Relaxed structures: CaYPt2

Films of CaYPt2 with (110) faces were cut to different thicknesses. Each has the bulk's composition, and bare surfaces. The in-plane lattice was held at the bulk's, and all atoms relaxed.

CaYPt2 (P4/mmm), relaxed in PBEsol:
{"group": "P4/mmm", "cell": {"a": 3.436, "c": 6.961}, "sites": [["Ca", "1a", 0, 0, 0], ["Pt", "2h", 0.5, 0.5, 0.267], ["Y", "1b", 0, 0, 0.5]]}

CaYPt2 (P4/mmm), relaxed in r2SCAN+SOC:
{"group": "P4/mmm", "cell": {"a": 3.463, "c": 7.023}, "sites": [["Ca", "1a", 0, 0, 0], ["Pt", "2h", 0.5, 0.5, 0.2669], ["Y", "1b", 0, 0, 0.5]]}

The (110) surface of CaYPt2 (P4/mmm), 4.9 Å film, relaxed in r2SCAN:
8
Lattice="7.017 0 0 0 4.9057 0 0 0 15.4446" pbc="T T F"
Ca 0 2.453 6.444
Y 3.509 2.453 6.418
Pt 1.908 0 6.78
Pt 5.109 0 6.78
Pt 1.908 2.453 8.665
Pt 5.109 2.453 8.665
Ca 0 0 9.001
Y 3.509 0 9.027

The (110) surface of CaYPt2 (P4/mmm), 4.9 Å film, relaxed in PBEsol:
8
Lattice="6.9603 0 0 0 4.8589 0 0 0 15.4446" pbc="T T F"
Ca 0 2.429 6.444
Y 3.48 2.429 6.411
Pt 1.897 0 6.805
Pt 5.064 0 6.805
Pt 1.897 2.429 8.639
Pt 5.064 2.429 8.639
Ca 0 0 9.001
Y 3.48 0 9.033

The (110) surface of CaYPt2 (P4/mmm), 4.9 Å film, relaxed in r2SCAN+SOC:
8
Lattice="7.0216 0 0 0 4.8985 0 0 0 15.4446" pbc="T T F"
Ca 0 2.449 6.429
Y 3.511 2.449 6.413
Pt 1.902 0 6.795
Pt 5.119 0 6.795
Pt 1.902 2.449 8.649
Pt 5.119 2.449 8.649
Ca 0 0 9.016
Y 3.511 0 9.032

The (110) surface of CaYPt2 (P4/mmm), 7.3 Å film, relaxed in r2SCAN:
12
Lattice="7.017 0 0 0 4.9057 0 0 0 17.8891" pbc="T T F"
Ca 0 2.453 6.423
Y 3.509 2.453 6.511
Pt 1.886 0 6.653
Pt 5.131 0 6.653
Ca 0 0 8.945
Y 3.509 0 8.945
Pt 1.876 2.453 8.945
Pt 5.141 2.453 8.945
Pt 1.886 0 11.236
Pt 5.131 0 11.236
Y 3.509 2.453 11.378
Ca 0 2.453 11.466

The (110) surface of CaYPt2 (P4/mmm), 7.3 Å film, relaxed in PBEsol:
12
Lattice="6.9603 0 0 0 4.8589 0 0 0 17.8891" pbc="T T F"
Ca 0 2.429 6.438
Y 3.48 2.429 6.53
Pt 1.874 0 6.678
Pt 5.087 0 6.678
Ca 0 0 8.945
Y 3.48 0 8.945
Pt 1.861 2.429 8.945
Pt 5.1 2.429 8.945
Pt 1.874 0 11.211
Pt 5.087 0 11.211
Y 3.48 2.429 11.359
Ca 0 2.429 11.451

The (110) surface of CaYPt2 (P4/mmm), 7.3 Å film, relaxed in r2SCAN+SOC:
12
Lattice="7.0216 0 0 0 4.8985 0 0 0 17.8891" pbc="T T F"
Ca 0 2.449 6.417
Y 3.511 2.449 6.508
Pt 1.889 0 6.657
Pt 5.133 0 6.657
Ca 0 0 8.945
Y 3.511 0 8.945
Pt 1.876 2.449 8.945
Pt 5.145 2.449 8.945
Pt 1.889 0 11.232
Pt 5.133 0 11.232
Y 3.511 2.449 11.381
Ca 0 2.449 11.472

The (110) surface of CaYPt2 (P4/mmm), 9.8 Å film, relaxed in r2SCAN:
16
Lattice="7.017 0 0 0 4.9057 0 0 0 20.3337" pbc="T T F"
Ca 0 2.453 6.386
Y 3.509 2.453 6.482
Pt 1.879 0 6.72
Pt 5.138 0 6.72
Pt 1.864 2.453 8.817
Pt 5.153 2.453 8.817
Ca 0 0 8.958
Y 3.509 0 8.996
Y 3.509 2.453 11.338
Ca 0 2.453 11.376
Pt 1.864 0 11.517
Pt 5.153 0 11.517
Pt 1.879 2.453 13.614
Pt 5.138 2.453 13.614
Ca 0 0 13.948
Y 3.509 0 13.852

The (110) surface of CaYPt2 (P4/mmm), 9.8 Å film, relaxed in PBEsol:
16
Lattice="6.9603 0 0 0 4.8589 0 0 0 20.3337" pbc="T T F"
Ca 0 2.429 6.405
Y 3.48 2.429 6.502
Pt 1.868 0 6.761
Pt 5.093 0 6.761
Pt 1.849 2.429 8.815
Pt 5.111 2.429 8.815
Ca 0 0 8.976
Y 3.48 0 9.017
Y 3.48 2.429 11.317
Ca 0 2.429 11.358
Pt 1.849 0 11.518
Pt 5.111 0 11.518
Pt 1.868 2.429 13.573
Pt 5.093 2.429 13.573
Y 3.48 0 13.832
Ca 0 0 13.929

The (110) surface of CaYPt2 (P4/mmm), 9.8 Å film, relaxed in r2SCAN+SOC:
16
Lattice="7.0216 0 0 0 4.8985 0 0 0 20.3337" pbc="T T F"
Ca 0 2.449 6.385
Y 3.511 2.449 6.469
Pt 1.885 0 6.726
Pt 5.136 0 6.726
Pt 1.868 2.449 8.806
Pt 5.153 2.449 8.806
Ca 0 0 8.965
Y 3.511 0 9.001
Y 3.511 2.449 11.333
Ca 0 2.449 11.368
Pt 1.868 0 11.527
Pt 5.153 0 11.527
Pt 1.885 2.449 13.607
Pt 5.136 2.449 13.607
Ca 0 0 13.948
Y 3.511 0 13.864

The (110) surface of CaYPt2 (P4/mmm), 12.2 Å film, relaxed in r2SCAN:
20
Lattice="7.017 0 0 0 4.9057 0 0 0 22.7782" pbc="T T F"
Ca 0 2.453 6.401
Y 3.509 2.453 6.491
Pt 1.884 0 6.691
Pt 5.133 0 6.691
Ca 0 0 8.93
Pt 1.877 2.453 8.867
Pt 5.14 2.453 8.867
Y 3.509 0 8.974
Pt 1.853 0 11.389
Pt 5.164 0 11.389
Ca 0 2.453 11.389
Y 3.509 2.453 11.389
Ca 0 0 13.848
Y 3.509 0 13.804
Pt 1.877 2.453 13.911
Pt 5.14 2.453 13.911
Pt 1.884 0 16.087
Pt 5.133 0 16.087
Y 3.509 2.453 16.287
Ca 0 2.453 16.378

The (110) surface of CaYPt2 (P4/mmm), 12.2 Å film, relaxed in PBEsol:
20
Lattice="6.9603 0 0 0 4.8589 0 0 0 22.7782" pbc="T T F"
Ca 0 2.429 6.433
Y 3.48 2.429 6.529
Pt 1.872 0 6.743
Pt 5.088 0 6.743
Pt 1.862 2.429 8.885
Pt 5.098 2.429 8.885
Ca 0 0 8.955
Y 3.48 0 9.003
Pt 1.837 0 11.389
Pt 5.123 0 11.389
Ca 0 2.429 11.389
Y 3.48 2.429 11.389
Ca 0 0 13.823
Y 3.48 0 13.776
Pt 1.862 2.429 13.893
Pt 5.098 2.429 13.893
Pt 1.872 0 16.035
Pt 5.088 0 16.035
Y 3.48 2.429 16.25
Ca 0 2.429 16.345

The (110) surface of CaYPt2 (P4/mmm), 12.2 Å film, relaxed in r2SCAN+SOC:
20
Lattice="7.0216 0 0 0 4.8985 0 0 0 22.7782" pbc="T T F"
Ca 0 2.449 6.401
Y 3.511 2.449 6.489
Pt 1.888 0 6.699
Pt 5.133 0 6.699
Ca 0 0 8.934
Pt 1.877 2.449 8.868
Pt 5.144 2.449 8.868
Y 3.511 0 8.977
Pt 1.853 0 11.389
Pt 5.169 0 11.389
Ca 0 2.449 11.389
Y 3.511 2.449 11.389
Ca 0 0 13.844
Y 3.511 0 13.801
Pt 1.877 2.449 13.91
Pt 5.144 2.449 13.91
Pt 1.888 0 16.08
Pt 5.133 0 16.08
Y 3.511 2.449 16.29
Ca 0 2.449 16.377
